Relaxed structures: La2YSc3O9

In La2YSc3O9, every La atom was replaced by Al or Lu. Each began in the structure of La2YSc3O9, and the atoms and the lattice relaxed within its symmetry.

La2YSc3O9 (P3m1), unstable to distortion according to a learned potential, relaxed in PBEsol (VASP):
{"group": "P3m1", "cell": {"a": 3.635, "c": 16.962}, "sites": [["La", "1a", 0, 0, 0.2342], ["La", "1c", "2/3", "1/3", 0.4241], ["O", "1a", 0, 0, 0.0866], ["O", "1a", 0, 0, 0.4687], ["O", "1a", 0, 0, 0.7925], ["O", "1b", "1/3", "2/3", 0.3253], ["O", "1b", "1/3", "2/3", 0.6881], ["O", "1b", "1/3", "2/3", 0.9855], ["O", "1c", "2/3", "1/3", 0.185], ["O", "1c", "2/3", "1/3", 0.5695], ["O", "1c", "2/3", "1/3", 0.8869], ["Sc", "1a", 0, 0, 0.9156], ["Sc", "1c", "2/3", "1/3", 0.0618], ["Sc", "1c", "2/3", "1/3", 0.7677], ["Y", "1a", 0, 0, 0.6085]]}

Al2YSc3O9 (P3m1), unstable to distortion according to a learned potential, relaxed in PBEsol (VASP) (doubtful: two programs disagree under PBEsol):
{"group": "P3m1", "cell": {"a": 3.295, "c": 16.919}, "sites": [["Al", "1a", 0, 0, 0.2533], ["Al", "1c", "2/3", "1/3", 0.4092], ["O", "1a", 0, 0, 0.1255], ["O", "1a", 0, 0, 0.4313], ["O", "1a", 0, 0, 0.7873], ["O", "1b", "1/3", "2/3", 0.0052], ["O", "1b", "1/3", "2/3", 0.3257], ["O", "1b", "1/3", "2/3", 0.6675], ["O", "1c", "2/3", "1/3", 0.2228], ["O", "1c", "2/3", "1/3", 0.5298], ["O", "1c", "2/3", "1/3", 0.8866], ["Sc", "1a", 0, 0, 0.9269], ["Sc", "1c", "2/3", "1/3", 0.0921], ["Sc", "1c", "2/3", "1/3", 0.7552], ["Y", "1a", 0, 0, 0.5816]]}

Lu2YSc3O9 (P3m1), relaxed in PBEsol (VASP):
{"group": "P3m1", "cell": {"a": 3.487, "c": 16.867}, "sites": [["Lu", "1a", 0, 0, 0.2437], ["Lu", "1c", "2/3", "1/3", 0.4156], ["O", "1a", 0, 0, 0.106], ["O", "1a", 0, 0, 0.451], ["O", "1a", 0, 0, 0.7905], ["O", "1b", "1/3", "2/3", 0.3263], ["O", "1b", "1/3", "2/3", 0.6783], ["O", "1b", "1/3", "2/3", 0.995], ["O", "1c", "2/3", "1/3", 0.2035], ["O", "1c", "2/3", "1/3", 0.5512], ["O", "1c", "2/3", "1/3", 0.886], ["Sc", "1a", 0, 0, 0.9189], ["Sc", "1c", "2/3", "1/3", 0.0775], ["Sc", "1c", "2/3", "1/3", 0.7621], ["Y", "1a", 0, 0, 0.5945]]}

Lu2YSc3O9 (P3m1), held on the lattice of La2YSc3O9, relaxed in r2SCAN (VASP):
{"group": "P3m1", "cell": {"a": 3.65, "c": 17.2}, "sites": [["Lu", "1a", 0, 0, 0.2427], ["Lu", "1c", "2/3", "1/3", 0.4178], ["O", "1a", 0, 0, 0.1066], ["O", "1a", 0, 0, 0.4488], ["O", "1a", 0, 0, 0.7911], ["O", "1b", "1/3", "2/3", 0.3249], ["O", "1b", "1/3", "2/3", 0.6767], ["O", "1b", "1/3", "2/3", 0.9941], ["O", "1c", "2/3", "1/3", 0.2042], ["O", "1c", "2/3", "1/3", 0.5515], ["O", "1c", "2/3", "1/3", 0.8856], ["Sc", "1a", 0, 0, 0.9179], ["Sc", "1c", "2/3", "1/3", 0.0805], ["Sc", "1c", "2/3", "1/3", 0.7647], ["Y", "1a", 0, 0, 0.5929]]}

Lu2YSc3O9 (P3m1), held on the lattice of La2YSc3O9, relaxed in PBEsol (VASP):
{"group": "P3m1", "cell": {"a": 3.635, "c": 16.961}, "sites": [["Lu", "1a", 0, 0, 0.2423], ["Lu", "1c", "2/3", "1/3", 0.4178], ["O", "1a", 0, 0, 0.1059], ["O", "1a", 0, 0, 0.4493], ["O", "1a", 0, 0, 0.7911], ["O", "1b", "1/3", "2/3", 0.3249], ["O", "1b", "1/3", "2/3", 0.677], ["O", "1b", "1/3", "2/3", 0.994], ["O", "1c", "2/3", "1/3", 0.2039], ["O", "1c", "2/3", "1/3", 0.5519], ["O", "1c", "2/3", "1/3", 0.886], ["Sc", "1a", 0, 0, 0.918], ["Sc", "1c", "2/3", "1/3", 0.0799], ["Sc", "1c", "2/3", "1/3", 0.7648], ["Y", "1a", 0, 0, 0.5932]]}
